Relaxed structures: Co4SnSb12

One point defect at a time was put into Co4SnSb12: Co vacancy; Sb-on-Co antisite; Sb vacancy. The perfect cell has 34 atoms. Its lattice was held, and the atoms relaxed.

Co4SnSb12 (Im-3), relaxed in LDA (CP2K):
{"group": "Im-3", "cell": {"a": 9.036}, "sites": [["Co", "8c", 0.25, 0.25, 0.25], ["Sb", "24g", 0, 0.3319, 0.1594], ["Sn", "2a", 0, 0, 0]]}

A neutral Co vacancy in Co4SnSb12 (Im-3), 34-atom cell, relaxed in r2SCAN (our DFT code):
{"group": "R-3", "cell": {"a": 12.92, "c": 15.824}, "sites": [["Co", "3a", 0, 0, 0], ["Co", "9d", 0, 0.5, 0.5], ["Co", "9e", 0, 0.5, 0], ["Sb", "18f", 0.0031, 0.8371, 0.0877], ["Sb", "18f", 0.006, 0.8254, 0.5773], ["Sb", "18f", 0.0511, 0.4455, 0.3561], ["Sb", "18f", 0.0527, 0.2624, 0.1962], ["Sn", "6c", 0, 0, 0.3011]]}

A neutral Co vacancy in Co4SnSb12 (Im-3), 34-atom cell, relaxed in PBEsol (our DFT code):
{"group": "R-3", "cell": {"a": 12.809, "c": 15.688}, "sites": [["Co", "3a", 0, 0, 0], ["Co", "9d", 0, 0.5, 0.5], ["Co", "9e", 0, 0.5, 0], ["Sb", "18f", 0.0022, 0.8371, 0.0876], ["Sb", "18f", 0.004, 0.8294, 0.5785], ["Sb", "18f", 0.0522, 0.445, 0.3573], ["Sb", "18f", 0.0534, 0.2651, 0.1958], ["Sn", "6c", 0, 0, 0.2854]]}

A neutral Co vacancy in Co4SnSb12 (Im-3), 34-atom cell, relaxed in r2SCAN+rVV10 (our DFT code):
{"group": "R-3", "cell": {"a": 12.869, "c": 15.762}, "sites": [["Co", "3a", 0, 0, 0], ["Co", "9d", 0, 0.5, 0.5], ["Co", "9e", 0, 0.5, 0], ["Sb", "18f", 0.003, 0.8371, 0.0877], ["Sb", "18f", 0.0059, 0.8262, 0.5771], ["Sb", "18f", 0.0511, 0.4454, 0.3561], ["Sb", "18f", 0.0528, 0.2626, 0.1962], ["Sn", "6c", 0, 0, 0.2987]]}

A neutral Co vacancy in Co4SnSb12 (Im-3), 34-atom cell, relaxed in LDA (CP2K):
{"group": "R-3", "cell": {"a": 12.779, "c": 15.651}, "sites": [["Co", "3a", 0, 0, 0], ["Co", "9d", 0, 0.5, 0.5], ["Co", "9e", 0, 0.5, 0], ["Sb", "18f", 0.0025, 0.8372, 0.0878], ["Sb", "18f", 0.0047, 0.8281, 0.5776], ["Sb", "18f", 0.0516, 0.4449, 0.3568], ["Sb", "18f", 0.0529, 0.2632, 0.1963], ["Sn", "6c", 0, 0, 0.2929]]}

A neutral Sb-on-Co antisite in Co4SnSb12 (Im-3), 34-atom cell, relaxed in r2SCAN (our DFT code):
{"group": "R-3", "cell": {"a": 12.92, "c": 15.824}, "sites": [["Co", "3a", 0, 0, 0], ["Co", "9d", 0, 0.5, 0.5], ["Co", "9e", 0, 0.5, 0], ["Sb", "3b", 0, 0, 0.5], ["Sb", "18f", 0.003, 0.8366, 0.0871], ["Sb", "18f", 0.0124, 0.817, 0.5928], ["Sb", "18f", 0.0523, 0.4461, 0.3588], ["Sb", "18f", 0.0548, 0.2641, 0.1949], ["Sn", "6c", 0, 0, 0.2692]]}

A neutral Sb-on-Co antisite in Co4SnSb12 (Im-3), 34-atom cell, relaxed in PBEsol (our DFT code):
{"group": "R-3", "cell": {"a": 12.809, "c": 15.688}, "sites": [["Co", "3a", 0, 0, 0], ["Co", "9d", 0, 0.5, 0.5], ["Co", "9e", 0, 0.5, 0], ["Sb", "3b", 0, 0, 0.5], ["Sb", "18f", 0.002, 0.8366, 0.087], ["Sb", "18f", 0.0117, 0.8152, 0.5911], ["Sb", "18f", 0.0535, 0.2637, 0.196], ["Sb", "18f", 0.0537, 0.4467, 0.3593], ["Sn", "6c", 0, 0, 0.2673]]}

A neutral Sb-on-Co antisite in Co4SnSb12 (Im-3), 34-atom cell, relaxed in r2SCAN+rVV10 (our DFT code):
{"group": "R-3", "cell": {"a": 12.869, "c": 15.762}, "sites": [["Co", "3a", 0, 0, 0], ["Co", "9d", 0, 0.5, 0.5], ["Co", "9e", 0, 0.5, 0], ["Sb", "3b", 0, 0, 0.5], ["Sb", "18f", 0.003, 0.8365, 0.087], ["Sb", "18f", 0.0123, 0.8168, 0.5924], ["Sb", "18f", 0.0528, 0.4465, 0.3588], ["Sb", "18f", 0.0548, 0.2641, 0.195], ["Sn", "6c", 0, 0, 0.2677]]}

A neutral Sb-on-Co antisite in Co4SnSb12 (Im-3), 34-atom cell, relaxed in LDA (CP2K):
{"group": "R-3", "cell": {"a": 12.779, "c": 15.651}, "sites": [["Co", "3a", 0, 0, 0], ["Co", "9d", 0, 0.5, 0.5], ["Co", "9e", 0, 0.5, 0], ["Sb", "3b", 0, 0, 0.5], ["Sb", "18f", 0.0026, 0.8367, 0.0871], ["Sb", "18f", 0.0115, 0.8164, 0.5917], ["Sb", "18f", 0.0541, 0.4474, 0.359], ["Sb", "18f", 0.0544, 0.2651, 0.1952], ["Sn", "6c", 0, 0, 0.2654]]}

A neutral Sb vacancy in Co4SnSb12 (Im-3), 34-atom cell, relaxed in r2SCAN (our DFT code):
33
Lattice="0 9.1361 0 0 0 9.1361 9.1361 0 0" pbc="T T T"
Sb 3.129 1.421 0
Sn 6.159 1.48 0
Sb 3.129 7.672 0
Sb 6.163 7.716 0
Sb 0.07 6.062 1.445
Sb 0.046 3.029 1.451
Sb 3.167 4.538 1.501
Sb 6.083 4.563 1.493
Co 2.33 2.245 2.276
Co 2.355 6.825 2.28
Co 6.93 6.83 2.276
Co 6.898 2.313 2.352
Sb 1.492 9.109 3.048
Sb 4.607 1.382 3.064
Sb 4.644 7.496 3.119
Sb 7.73 9.129 3.05
Sb 1.78 3.127 4.568
Sb 7.918 3.081 4.568
Sn 5.145 4.001 4.568
Sb 1.638 6.005 4.568
Sb 7.739 6.014 4.568
Sb 4.644 7.496 6.017
Sb 4.607 1.382 6.072
Sb 1.492 9.109 6.088
Sb 7.73 9.129 6.086
Co 6.898 2.313 6.784
Co 2.33 2.245 6.86
Co 2.355 6.825 6.856
Co 6.93 6.83 6.86
Sb 3.167 4.538 7.635
Sb 6.083 4.563 7.643
Sb 0.046 3.029 7.685
Sb 0.07 6.062 7.691

A neutral Sb vacancy in Co4SnSb12 (Im-3), 34-atom cell, relaxed in PBEsol (our DFT code):
33
Lattice="0 9.0573 0 0 0 9.0573 9.0573 0 0" pbc="T T T"
Sb 3.126 1.409 0
Sn 6.152 1.426 0
Sb 3.101 7.578 0
Sb 6.121 7.596 0
Sb 0.077 2.969 1.446
Sb 0.081 5.997 1.445
Sb 3.158 4.484 1.519
Sb 6.069 4.482 1.508
Co 2.336 2.219 2.265
Co 6.886 2.243 2.299
Co 6.879 6.748 2.261
Co 2.344 6.754 2.26
Sb 1.523 9.016 3.014
Sb 7.686 9.024 3.009
Sb 4.617 1.455 3.057
Sb 4.614 7.477 3.075
Sb 1.633 3.045 4.529
Sb 7.67 3.048 4.529
Sn 4.726 4.376 4.529
Sb 1.621 5.942 4.529
Sb 7.647 5.954 4.529
Sb 4.617 1.455 6.001
Sb 4.614 7.477 5.982
Sb 1.523 9.016 6.043
Sb 7.686 9.024 6.049
Co 2.336 2.219 6.792
Co 6.886 2.243 6.758
Co 6.879 6.748 6.796
Co 2.344 6.754 6.797
Sb 3.158 4.484 7.538
Sb 6.069 4.482 7.55
Sb 0.077 2.969 7.611
Sb 0.081 5.997 7.612

A neutral Sb vacancy in Co4SnSb12 (Im-3), 34-atom cell, relaxed in r2SCAN+rVV10 (our DFT code):
33
Lattice="0 9.1001 0 0 0 9.1001 9.1001 0 0" pbc="T T T"
Sb 3.118 1.415 0
Sn 6.14 1.472 0
Sb 3.116 7.639 0
Sb 6.142 7.683 0
Sb 0.048 3.013 1.446
Sb 0.071 6.037 1.44
Sb 3.156 4.518 1.497
Sb 6.061 4.542 1.489
Co 2.323 2.235 2.268
Co 6.874 2.3 2.34
Co 2.347 6.797 2.271
Co 6.904 6.801 2.267
Sb 1.49 9.071 3.034
Sb 7.701 9.092 3.036
Sb 4.593 1.381 3.056
Sb 4.627 7.469 3.106
Sb 1.761 3.11 4.55
Sb 7.87 3.07 4.55
Sn 5.09 4.025 4.55
Sb 1.633 5.98 4.55
Sb 7.709 5.991 4.55
Sb 4.593 1.381 6.045
Sb 4.627 7.469 5.994
Sb 1.49 9.071 6.066
Sb 7.701 9.092 6.064
Co 2.323 2.235 6.832
Co 6.874 2.3 6.76
Co 2.347 6.797 6.829
Co 6.904 6.801 6.833
Sb 3.156 4.518 7.603
Sb 6.061 4.542 7.611
Sb 0.048 3.013 7.654
Sb 0.071 6.037 7.66

A neutral Sb vacancy in Co4SnSb12 (Im-3), 34-atom cell, relaxed in LDA (CP2K):
33
Lattice="0 9.0363 0 0 0 9.0363 9.0363 0 0" pbc="T T T"
Sb 3.102 1.409 0
Sn 6.108 1.454 0
Sb 3.088 7.578 0
Sb 6.109 7.627 0
Sb 0.054 2.979 1.438
Sb 0.072 5.998 1.434
Sb 3.135 4.483 1.501
Sb 6.03 4.505 1.488
Co 2.31 2.218 2.252
Co 6.833 2.273 2.308
Co 2.33 6.748 2.254
Co 6.859 6.754 2.251
Sb 4.571 1.39 3.03
Sb 1.489 9.005 3.005
Sb 7.649 9.025 3.004
Sb 4.595 7.413 3.079
Sb 7.771 3.042 4.518
Sb 1.723 3.072 4.518
Sn 4.991 4.066 4.518
Sb 1.628 5.938 4.518
Sb 7.65 5.959 4.518
Sb 4.571 1.39 6.006
Sb 4.595 7.413 5.957
Sb 1.489 9.005 6.031
Sb 7.649 9.025 6.032
Co 6.833 2.273 6.728
Co 2.31 2.218 6.784
Co 2.33 6.748 6.783
Co 6.859 6.754 6.786
Sb 3.135 4.483 7.535
Sb 6.03 4.505 7.549
Sb 0.054 2.979 7.599
Sb 0.072 5.998 7.602
